Relaxed structures: MgCdZnTe2Se

In MgCdZnTe2Se, every Mg atom was replaced by Be or Ca. Each began in the structure of MgCdZnTe2Se, and the atoms and the lattice relaxed within its symmetry.

MgCdZnTe2Se (C2), relaxed in LDA (CP2K):
{"group": "C2", "cell": {"a": 6.132, "b": 18.523, "c": 6.131, "beta": 90.06}, "sites": [["Cd", "4c", 0.2396, 0.2419, 0.2686], ["Mg", "4c", 0.2373, 0.9257, 0.2299], ["Se", "2a", 0, 0.0116, 0], ["Se", "2b", 0, 0.1532, 0.5], ["Te", "2a", 0, 0.3328, 0], ["Te", "2a", 0, 0.6574, 0], ["Te", "2b", 0, 0.5076, 0.5], ["Te", "2b", 0, 0.8369, 0.5], ["Zn", "4c", 0.2335, 0.0827, 0.7499]]}

BeCdZnTe2Se (C2), relaxed in PBEsol (our DFT code):
{"group": "C2", "cell": {"a": 5.85, "b": 18.073, "c": 5.851, "beta": 90.34}, "sites": [["Be", "4c", 0.237, 0.425, 0.7317], ["Cd", "4c", 0.2384, 0.75, 0.77], ["Se", "2a", 0, 0.6528, 0], ["Se", "2b", 0, 0.4934, 0.5], ["Te", "2a", 0, 0.3538, 0], ["Te", "2a", 0, 0.9928, 0], ["Te", "2b", 0, 0.1577, 0.5], ["Te", "2b", 0, 0.8505, 0.5], ["Zn", "4c", 0.2324, 0.5745, 0.2516]]}

CaCdZnTe2Se (C2), unstable to distortion according to a learned potential, relaxed in PBEsol (our DFT code):
{"group": "C2", "cell": {"a": 6.273, "b": 19.704, "c": 6.249, "beta": 90.27}, "sites": [["Ca", "4c", 0.2377, 0.0748, 0.7698], ["Cd", "4c", 0.2412, 0.7632, 0.7338], ["Se", "2a", 0, 0.9781, 0], ["Se", "2b", 0, 0.8452, 0.5], ["Te", "2a", 0, 0.3426, 0], ["Te", "2a", 0, 0.6792, 0], ["Te", "2b", 0, 0.1754, 0.5], ["Te", "2b", 0, 0.4815, 0.5], ["Zn", "4c", 0.2312, 0.9111, 0.2496]]}

CaCdZnTe2Se (C2), unstable to distortion according to a learned potential, relaxed in LDA (CP2K):
{"group": "C2", "cell": {"a": 6.226, "b": 19.523, "c": 6.202, "beta": 90.23}, "sites": [["Ca", "4c", 0.2376, 0.0748, 0.7702], ["Cd", "4c", 0.2408, 0.7631, 0.7332], ["Se", "2a", 0, 0.9781, 0], ["Se", "2b", 0, 0.8455, 0.5], ["Te", "2a", 0, 0.3426, 0], ["Te", "2a", 0, 0.6784, 0], ["Te", "2b", 0, 0.1745, 0.5], ["Te", "2b", 0, 0.4822, 0.5], ["Zn", "4c", 0.2315, 0.9114, 0.2497]]}
